Relaxed structures: Cs2SeF2Cl4

One point defect at a time was put into Cs2SeF2Cl4: Se vacancy; Cs vacancy; Cl interstitial. The perfect cell has 36 atoms. Its lattice was held, and the atoms relaxed.

Cs2SeF2Cl4 (I4/mmm), relaxed in r2SCAN+D4:
{"group": "I4/mmm", "cell": {"a": 7.058, "c": 10.253}, "sites": [["Cl", "8h", 0.2438, 0.2438, 0], ["Cs", "4d", 0, 0.5, 0.25], ["F", "4e", 0, 0, 0.1871], ["Se", "2a", 0, 0, 0]]}

A neutral Se vacancy in Cs2SeF2Cl4 (I4/mmm), 36-atom cell, spin-polarized, relaxed in r2SCAN:
{"group": "I4/mmm", "cell": {"a": 10.078, "c": 20.602}, "sites": [["Cl", "8i", 0, 0.1991, 0], ["Cl", "8j", 0, 0.2417, 0.5], ["Cl", "16n", 0, 0.2604, 0.2539], ["Cs", "16m", 0.2317, 0.2317, 0.1267], ["F", "4e", 0, 0, 0.1368], ["F", "4e", 0, 0, 0.4085], ["F", "8g", 0, 0.5, 0.1574], ["Se", "2b", 0, 0, 0.5], ["Se", "4d", 0, 0.5, 0.25]]}

A neutral Se vacancy in Cs2SeF2Cl4 (I4/mmm), 36-atom cell, spin-polarized, relaxed in PBEsol:
{"group": "I4/mmm", "cell": {"a": 9.992, "c": 20.308}, "sites": [["Cl", "8i", 0, 0.1969, 0], ["Cl", "8j", 0, 0.2418, 0.5], ["Cl", "16n", 0, 0.2601, 0.2546], ["Cs", "16m", 0.2275, 0.2275, 0.127], ["F", "4e", 0, 0, 0.1372], ["F", "4e", 0, 0, 0.4071], ["F", "8g", 0, 0.5, 0.156], ["Se", "2b", 0, 0, 0.5], ["Se", "4d", 0, 0.5, 0.25]]}

A neutral Se vacancy in Cs2SeF2Cl4 (I4/mmm), 36-atom cell, spin-polarized, relaxed in r2SCAN+D4:
{"group": "I4/mmm", "cell": {"a": 9.982, "c": 20.505}, "sites": [["Cl", "8i", 0, 0.2007, 0], ["Cl", "8j", 0, 0.2441, 0.5], ["Cl", "16n", 0, 0.2584, 0.254], ["Cs", "16m", 0.2326, 0.2326, 0.1265], ["F", "4e", 0, 0, 0.1368], ["F", "4e", 0, 0, 0.4079], ["F", "8g", 0, 0.5, 0.1569], ["Se", "2b", 0, 0, 0.5], ["Se", "4d", 0, 0.5, 0.25]]}

A neutral Cs vacancy in Cs2SeF2Cl4 (I4/mmm), 36-atom cell, relaxed in r2SCAN:
{"group": "I-42m", "cell": {"a": 10.078, "c": 20.602}, "sites": [["Cl", "16j", 0.0048, 0.2479, 0.1283], ["Cl", "16j", 0.016, 0.2523, 0.6228], ["Cs", "2a", 0, 0, 0], ["Cs", "4c", 0, 0.5, 0], ["Cs", "4d", 0, 0.5, 0.25], ["Cs", "4e", 0, 0, 0.2541], ["F", "8i", 0.2388, 0.2388, 0.0344], ["F", "8i", 0.2465, 0.2465, 0.7184], ["Se", "8i", 0.2483, 0.2483, 0.1253]]}

A neutral Cs vacancy in Cs2SeF2Cl4 (I4/mmm), 36-atom cell, relaxed in PBEsol:
{"group": "I-42m", "cell": {"a": 9.992, "c": 20.308}, "sites": [["Cl", "16j", 0.0036, 0.2467, 0.1286], ["Cl", "16j", 0.0159, 0.2541, 0.6235], ["Cs", "2a", 0, 0, 0], ["Cs", "4c", 0, 0.5, 0], ["Cs", "4d", 0, 0.5, 0.25], ["Cs", "4e", 0, 0, 0.2552], ["F", "8i", 0.237, 0.237, 0.0329], ["F", "8i", 0.2491, 0.2491, 0.72], ["Se", "8i", 0.2466, 0.2466, 0.1257]]}

A neutral Cs vacancy in Cs2SeF2Cl4 (I4/mmm), 36-atom cell, relaxed in r2SCAN+D4:
{"group": "I-42m", "cell": {"a": 9.982, "c": 20.505}, "sites": [["Cl", "16j", 0.0038, 0.2489, 0.128], ["Cl", "16j", 0.0128, 0.2508, 0.6221], ["Cs", "2a", 0, 0, 0], ["Cs", "4c", 0, 0.5, 0], ["Cs", "4d", 0, 0.5, 0.25], ["Cs", "4e", 0, 0, 0.2535], ["F", "8i", 0.24, 0.24, 0.0335], ["F", "8i", 0.2448, 0.2448, 0.7184], ["Se", "8i", 0.2497, 0.2497, 0.1248]]}

A neutral Cl interstitial in Cs2SeF2Cl4 (I4/mmm), 36-atom cell, spin-polarized, relaxed in r2SCAN:
{"group": "I4mm", "cell": {"a": 10.078, "c": 20.602}, "sites": [["Cl", "2a", 0, 0, 0.7506], ["Cl", "8d", 0, 0.2419, 0.0025], ["Cl", "8d", 0, 0.2419, 0.499], ["Cl", "8d", 0, 0.2586, 0.2507], ["Cl", "8d", 0, 0.2641, 0.7507], ["Cs", "8c", 0.2484, 0.2484, 0.6254], ["Cs", "8c", 0.2485, 0.2485, 0.876], ["F", "2a", 0, 0, 0.0964], ["F", "2a", 0, 0, 0.405], ["F", "2a", 0, 0, 0.5906], ["F", "2a", 0, 0, 0.9108], ["F", "4b", 0, 0.5, 0.1575], ["F", "4b", 0, 0.5, 0.3439], ["Se", "2a", 0, 0, 0.0032], ["Se", "2a", 0, 0, 0.4982], ["Se", "4b", 0, 0.5, 0.2507]]}

A neutral Cl interstitial in Cs2SeF2Cl4 (I4/mmm), 36-atom cell, spin-polarized, relaxed in PBEsol:
{"group": "I4mm", "cell": {"a": 9.992, "c": 20.308}, "sites": [["Cl", "2a", 0, 0, 0.7505], ["Cl", "8d", 0, 0.2425, 0.0023], ["Cl", "8d", 0, 0.2425, 0.4991], ["Cl", "8d", 0, 0.2579, 0.2507], ["Cl", "8d", 0, 0.2623, 0.7507], ["Cs", "8c", 0.2492, 0.2492, 0.6254], ["Cs", "8c", 0.2492, 0.2492, 0.8761], ["F", "2a", 0, 0, 0.0978], ["F", "2a", 0, 0, 0.4035], ["F", "2a", 0, 0, 0.5922], ["F", "2a", 0, 0, 0.9091], ["F", "4b", 0, 0.5, 0.156], ["F", "4b", 0, 0.5, 0.3454], ["Se", "2a", 0, 0, 0.0031], ["Se", "2a", 0, 0, 0.4983], ["Se", "4b", 0, 0.5, 0.2507]]}
